Relaxed structures: Y4Rh3Pd

In Y4Rh3Pd, one Rh atom in 12 (site 3 of 3) was replaced by Ni, Ir or Pt. All runs used one cell of 32 atoms, in which the atoms and the lattice relaxed.

Y4Rh3Pd (P4/mmm), relaxed in PBEsol (our DFT code):
{"group": "P4/mmm", "cell": {"a": 4.798, "c": 6.847}, "sites": [["Pd", "1d", 0.5, 0.5, 0.5], ["Rh", "1a", 0, 0, 0], ["Rh", "1b", 0, 0, 0.5], ["Rh", "1c", 0.5, 0.5, 0], ["Y", "4i", 0, 0.5, 0.2468]]}

Y4Rh3Pd (P4/mmm), relaxed in BEEF-vdW (VASP):
{"group": "P4/mmm", "cell": {"a": 4.888, "c": 6.971}, "sites": [["Pd", "1d", 0.5, 0.5, 0.5], ["Rh", "1a", 0, 0, 0], ["Rh", "1b", 0, 0, 0.5], ["Rh", "1c", 0.5, 0.5, 0], ["Y", "4i", 0, 0.5, 0.2464]]}

Y4Rh3Pd (P4/mmm), relaxed in HSE06 (our DFT code):
{"group": "P4/mmm", "cell": {"a": 4.825, "c": 6.95}, "sites": [["Pd", "1d", 0.5, 0.5, 0.5], ["Rh", "1a", 0, 0, 0], ["Rh", "1b", 0, 0, 0.5], ["Rh", "1c", 0.5, 0.5, 0], ["Y", "4i", 0, 0.5, 0.2467]]}

Ni substituting for Rh (site 3 of 3) in Y4Rh3Pd (P4/mmm), 1 in 12, relaxed in r2SCAN (our DFT code):
{"group": "I4/mmm", "cell": {"a": 9.693, "c": 13.794}, "sites": [["Ni", "2b", 0, 0, 0.5], ["Pd", "4d", 0, 0.5, 0.25], ["Pd", "4e", 0, 0, 0.25], ["Rh", "2a", 0, 0, 0], ["Rh", "4c", 0, 0.5, 0], ["Rh", "8f", 0.25, 0.25, 0.25], ["Rh", "8h", 0.2499, 0.2499, 0.5], ["Y", "16n", 0, 0.2492, 0.3771], ["Y", "16n", 0, 0.2501, 0.1234]]}

Ni substituting for Rh (site 3 of 3) in Y4Rh3Pd (P4/mmm), 1 in 12, relaxed in PBEsol (our DFT code):
{"group": "I4/mmm", "cell": {"a": 9.597, "c": 13.66}, "sites": [["Ni", "2b", 0, 0, 0.5], ["Pd", "4d", 0, 0.5, 0.25], ["Pd", "4e", 0, 0, 0.2496], ["Rh", "2a", 0, 0, 0], ["Rh", "4c", 0, 0.5, 0], ["Rh", "8f", 0.25, 0.25, 0.25], ["Rh", "8h", 0.2499, 0.2499, 0], ["Y", "16n", 0, 0.2491, 0.3771], ["Y", "16n", 0, 0.2503, 0.1235]]}

Ni substituting for Rh (site 3 of 3) in Y4Rh3Pd (P4/mmm), 1 in 12, relaxed in BEEF-vdW (VASP):
{"group": "I4/mmm", "cell": {"a": 9.775, "c": 13.919}, "sites": [["Ni", "2a", 0, 0, 0], ["Pd", "4d", 0, 0.5, 0.25], ["Pd", "4e", 0, 0, 0.2501], ["Rh", "2b", 0, 0, 0.5], ["Rh", "4c", 0, 0.5, 0], ["Rh", "8f", 0.25, 0.25, 0.25], ["Rh", "8h", 0.2499, 0.2499, 0], ["Y", "16n", 0, 0.2492, 0.1227], ["Y", "16n", 0, 0.2502, 0.3767]]}

Ni substituting for Rh (site 3 of 3) in Y4Rh3Pd (P4/mmm), 1 in 12, relaxed in HSE06 (our DFT code):
{"group": "I4/mmm", "cell": {"a": 9.681, "c": 13.793}, "sites": [["Ni", "2a", 0, 0, 0], ["Pd", "4d", 0, 0.5, 0.25], ["Pd", "4e", 0, 0, 0.2505], ["Rh", "2b", 0, 0, 0.5], ["Rh", "4c", 0, 0.5, 0], ["Rh", "8f", 0.25, 0.25, 0.25], ["Rh", "8h", 0.2498, 0.2498, 0.5], ["Y", "16n", 0, 0.2493, 0.123], ["Y", "16n", 0, 0.2499, 0.3766]]}

Ir substituting for Rh (site 3 of 3) in Y4Rh3Pd (P4/mmm), 1 in 12, relaxed in r2SCAN (our DFT code):
{"group": "I4/mmm", "cell": {"a": 9.68, "c": 13.857}, "sites": [["Ir", "2b", 0, 0, 0.5], ["Pd", "4d", 0, 0.5, 0.25], ["Pd", "4e", 0, 0, 0.249], ["Rh", "2a", 0, 0, 0], ["Rh", "4c", 0, 0.5, 0], ["Rh", "8f", 0.25, 0.25, 0.25], ["Rh", "8h", 0.249, 0.249, 0], ["Y", "16n", 0, 0.2492, 0.377], ["Y", "16n", 0, 0.2502, 0.1235]]}

Ir substituting for Rh (site 3 of 3) in Y4Rh3Pd (P4/mmm), 1 in 12, relaxed in PBEsol (our DFT code):
{"group": "I4/mmm", "cell": {"a": 9.587, "c": 13.718}, "sites": [["Ir", "2a", 0, 0, 0], ["Pd", "4d", 0, 0.5, 0.25], ["Pd", "4e", 0, 0, 0.2508], ["Rh", "2b", 0, 0, 0.5], ["Rh", "4c", 0, 0.5, 0], ["Rh", "8f", 0.25, 0.25, 0.25], ["Rh", "8h", 0.2491, 0.2491, 0.5], ["Y", "16n", 0, 0.2494, 0.1231], ["Y", "16n", 0, 0.2501, 0.3765]]}

Ir substituting for Rh (site 3 of 3) in Y4Rh3Pd (P4/mmm), 1 in 12, relaxed in BEEF-vdW (VASP):
{"group": "I4/mmm", "cell": {"a": 9.769, "c": 13.958}, "sites": [["Ir", "2a", 0, 0, 0], ["Pd", "4d", 0, 0.5, 0.25], ["Pd", "4e", 0, 0, 0.251], ["Rh", "2b", 0, 0, 0.5], ["Rh", "4c", 0, 0.5, 0], ["Rh", "8f", 0.25, 0.25, 0.25], ["Rh", "8h", 0.2491, 0.2491, 0.5], ["Y", "16n", 0, 0.2491, 0.1228], ["Y", "16n", 0, 0.2502, 0.3767]]}

Ir substituting for Rh (site 3 of 3) in Y4Rh3Pd (P4/mmm), 1 in 12, relaxed in HSE06 (our DFT code):
{"group": "I4/mmm", "cell": {"a": 9.648, "c": 13.903}, "sites": [["Ir", "2b", 0, 0, 0.5], ["Pd", "4d", 0, 0.5, 0.25], ["Pd", "4e", 0, 0, 0.2492], ["Rh", "2a", 0, 0, 0], ["Rh", "4c", 0, 0.5, 0], ["Rh", "8f", 0.25, 0.25, 0.25], ["Rh", "8h", 0.2491, 0.2491, 0], ["Y", "16n", 0, 0.2491, 0.3771], ["Y", "16n", 0, 0.2501, 0.1235]]}

Pt substituting for Rh (site 3 of 3) in Y4Rh3Pd (P4/mmm), 1 in 12, relaxed in r2SCAN (our DFT code):
{"group": "I4/mmm", "cell": {"a": 9.708, "c": 13.828}, "sites": [["Pd", "4d", 0, 0.5, 0.25], ["Pd", "4e", 0, 0, 0.2489], ["Pt", "2b", 0, 0, 0.5], ["Rh", "2a", 0, 0, 0], ["Rh", "4c", 0, 0.5, 0], ["Rh", "8f", 0.25, 0.25, 0.25], ["Rh", "8h", 0.2491, 0.2491, 0], ["Y", "16n", 0, 0.2495, 0.1231], ["Y", "16n", 0, 0.251, 0.3762]]}

Pt substituting for Rh (site 3 of 3) in Y4Rh3Pd (P4/mmm), 1 in 12, relaxed in PBEsol (our DFT code):
{"group": "I4/mmm", "cell": {"a": 9.612, "c": 13.699}, "sites": [["Pd", "4d", 0, 0.5, 0.25], ["Pd", "4e", 0, 0, 0.2491], ["Pt", "2b", 0, 0, 0.5], ["Rh", "2a", 0, 0, 0], ["Rh", "4c", 0, 0.5, 0], ["Rh", "8f", 0.25, 0.25, 0.25], ["Rh", "8h", 0.2493, 0.2493, 0], ["Y", "16n", 0, 0.2496, 0.1231], ["Y", "16n", 0, 0.2511, 0.3761]]}

Pt substituting for Rh (site 3 of 3) in Y4Rh3Pd (P4/mmm), 1 in 12, relaxed in BEEF-vdW (VASP):
{"group": "I4/mmm", "cell": {"a": 9.792, "c": 13.95}, "sites": [["Pd", "4d", 0, 0.5, 0.25], ["Pd", "4e", 0, 0, 0.2508], ["Pt", "2a", 0, 0, 0], ["Rh", "2b", 0, 0, 0.5], ["Rh", "4c", 0, 0.5, 0], ["Rh", "8f", 0.25, 0.25, 0.25], ["Rh", "8h", 0.2493, 0.2493, 0.5], ["Y", "16n", 0, 0.2496, 0.3771], ["Y", "16n", 0, 0.2511, 0.1237]]}

Pt substituting for Rh (site 3 of 3) in Y4Rh3Pd (P4/mmm), 1 in 12, relaxed in HSE06 (our DFT code):
{"group": "I4/mmm", "cell": {"a": 9.691, "c": 13.84}, "sites": [["Pd", "4d", 0, 0.5, 0.25], ["Pd", "4e", 0, 0, 0.2489], ["Pt", "2b", 0, 0, 0.5], ["Rh", "2a", 0, 0, 0], ["Rh", "4c", 0, 0.5, 0], ["Rh", "8f", 0.25, 0.25, 0.25], ["Rh", "8h", 0.249, 0.249, 0], ["Y", "16n", 0, 0.2494, 0.123], ["Y", "16n", 0, 0.251, 0.3762]]}
